Crystal record: NbW2Pd3 (P4/mmm)

NbW2Pd3 was built from NbW2Ir3 (P4/mmm) by replacing Ir by Pd.

We optimised the atoms and lattice with plane-wave r2SCAN, keeping the symmetry. For comparison we relaxed it with PBEsol.

Computing times, on virtual CPUs of a shared AMD EPYC server
Method | k-points | One run
r2SCAN | 13×13×3 | 35 s on 1 CPU
PBEsol | 13×13×3 | 22 s on 1 CPU
r2SCAN+SOC | 13×13×3 | 77 s on 1 CPU
HSE06 | 11×11×3 | 38 s on 4 CPUs
One run is the wall time to compute the 6-atom cell from scratch, at fixed geometry with those k-points, plus any analysis of its bands, orbitals and charges, which differs between methods.

The plasma energy is the unscreened one, from the bands' slopes on the Fermi surface, which was sampled on a fine grid of its own, and not on the k-mesh. It is not the plasmon's energy, which is shifted by transitions between bands. Among metals that have been measured, Drude fits to optical data mostly come within 10% of such values for simple and noble metals. They are up to about 40% lower for transition metals and their compounds, and lower still for strongly correlated ones. The mean over directions is a root mean square. Spin-orbit coupling can matter with W: in tests on metals with 5d elements, it lowered the plasma energy by 5% typically and 17% at most. The resistivity is only the part that phonons cause in a perfect, ordered crystal, by the Boltzmann equation with harmonic phonons and no thermal expansion. In tests, half of 74 compounds measured 1.1 to 2 times r2SCAN's value, or 1.2 to 2.1 times PBEsol's, in part from their defects. A quarter measured more, carbides often several times as much, and a few about a third less than was computed. Spin-orbit coupling is left out, and can matter with W: in tests with Ta, W, Re, Ir and Pt, leaving it out put the resistivity 4 to 36% low. The mean over directions is the inverse of the mean conductivity, and is near a polycrystal's value.

The crystal is tetragonal (P4/mmm). Its primitive cell in fractional coordinates:
a, b, c = 2.737, 2.737, 12.342 Å; α, β, γ = 90°, 90°, 90°
Nb 0 0 0
W 0 0 0.334
W 0 0 0.666
Pd 0.5 0.5 0.5
Pd 0.5 0.5 0.1718
Pd 0.5 0.5 0.8282

Property | Method and value
Formation energy (eV/atom) | r2SCAN gives −0.001, PBEsol gives −0.070
Volume per atom (Å³) | r2SCAN gives 15.41, PBEsol gives 15.14
Resistivity from phonons at 300 K (mean over directions), in μΩ cm | r2SCAN gives 16.7, PBEsol gives 15.0
Drude plasma energy (mean over directions), in eV | r2SCAN gives 5.80, PBEsol gives 5.86

It has no band gap in r2SCAN, and the states at the Fermi level are mainly W d and Pd d. It has none in HSE06 either.

At 0 K, r2SCAN finds no imaginary vibration in a supercell of 300 atoms.